Relaxed structures: Mg2PtPd

A uniaxial stress strained Mg2PtPd along [111]. Positive strain is tensile. The atoms and the rest of the lattice relaxed, so that the only stress is the imposed one.

Mg2PtPd (Fm-3m), unstable to distortion according to a learned potential, relaxed in r2SCAN (VASP):
{"group": "Fm-3m", "cell": {"a": 6.284}, "sites": [["Mg", "8c", 0.25, 0.25, 0.25], ["Pd", "4b", 0, 0, 0.5], ["Pt", "4a", 0, 0, 0]]}

Mg2PtPd (Fm-3m), unstable to distortion according to a learned potential, relaxed in rSCAN (VASP):
{"group": "Fm-3m", "cell": {"a": 6.285}, "sites": [["Mg", "8c", 0.25, 0.25, 0.25], ["Pd", "4b", 0, 0, 0.5], ["Pt", "4a", 0, 0, 0]]}

Mg2PtPd (Fm-3m), -1% uniaxial strain along [111], relaxed in r2SCAN (VASP):
{"group": "R-3m", "cell": {"a": 4.454, "c": 10.776}, "sites": [["Mg", "6c", 0, 0, 0.2501], ["Pd", "3b", 0, 0, 0.5], ["Pt", "3a", 0, 0, 0]]}

Mg2PtPd (Fm-3m), -1% uniaxial strain along [111], relaxed in PBE (VASP):
{"group": "R-3m", "cell": {"a": 4.5, "c": 10.888}, "sites": [["Mg", "6c", 0, 0, 0.2501], ["Pd", "3b", 0, 0, 0.5], ["Pt", "3a", 0, 0, 0]]}

Mg2PtPd (Fm-3m), -0.5% uniaxial strain along [111], relaxed in r2SCAN (VASP):
{"group": "R-3m", "cell": {"a": 4.449, "c": 10.831}, "sites": [["Mg", "6c", 0, 0, 0.25], ["Pd", "3b", 0, 0, 0.5], ["Pt", "3a", 0, 0, 0]]}

Mg2PtPd (Fm-3m), -0.5% uniaxial strain along [111], relaxed in PBE (VASP):
{"group": "R-3m", "cell": {"a": 4.495, "c": 10.943}, "sites": [["Mg", "6c", 0, 0, 0.25], ["Pd", "3b", 0, 0, 0.5], ["Pt", "3a", 0, 0, 0]]}

Mg2PtPd (Fm-3m), +0.5% uniaxial strain along [111], relaxed in r2SCAN (VASP):
{"group": "R-3m", "cell": {"a": 4.438, "c": 10.939}, "sites": [["Mg", "6c", 0, 0, 0.25], ["Pd", "3b", 0, 0, 0.5], ["Pt", "3a", 0, 0, 0]]}

Mg2PtPd (Fm-3m), +0.5% uniaxial strain along [111], relaxed in PBE (VASP):
{"group": "R-3m", "cell": {"a": 4.485, "c": 11.053}, "sites": [["Mg", "6c", 0, 0, 0.25], ["Pd", "3b", 0, 0, 0.5], ["Pt", "3a", 0, 0, 0]]}

Mg2PtPd (Fm-3m), +1% uniaxial strain along [111], relaxed in r2SCAN (VASP):
{"group": "R-3m", "cell": {"a": 4.433, "c": 10.994}, "sites": [["Mg", "6c", 0, 0, 0.2499], ["Pd", "3b", 0, 0, 0.5], ["Pt", "3a", 0, 0, 0]]}

Mg2PtPd (Fm-3m), +1% uniaxial strain along [111], relaxed in PBE (VASP):
{"group": "R-3m", "cell": {"a": 4.48, "c": 11.108}, "sites": [["Mg", "6c", 0, 0, 0.2499], ["Pd", "3b", 0, 0, 0.5], ["Pt", "3a", 0, 0, 0]]}

Mg2PtPd (Fm-3m), +1% uniaxial strain along [111], relaxed in rSCAN (VASP):
{"group": "R-3m", "cell": {"a": 4.433, "c": 10.994}, "sites": [["Mg", "6c", 0, 0, 0.2499], ["Pd", "3b", 0, 0, 0.5], ["Pt", "3a", 0, 0, 0]]}

Mg2PtPd (Fm-3m), +1% uniaxial strain along [111], other dimensions held, relaxed in r2SCAN (VASP):
{"group": "R-3m", "cell": {"a": 4.444, "c": 10.994}, "sites": [["Mg", "6c", 0, 0, 0.2499], ["Pd", "3b", 0, 0, 0.5], ["Pt", "3a", 0, 0, 0]]}

Mg2PtPd (Fm-3m), +1% uniaxial strain along [111], other dimensions held, relaxed in PBE (VASP):
{"group": "R-3m", "cell": {"a": 4.49, "c": 11.108}, "sites": [["Mg", "6c", 0, 0, 0.25], ["Pd", "3b", 0, 0, 0.5], ["Pt", "3a", 0, 0, 0]]}
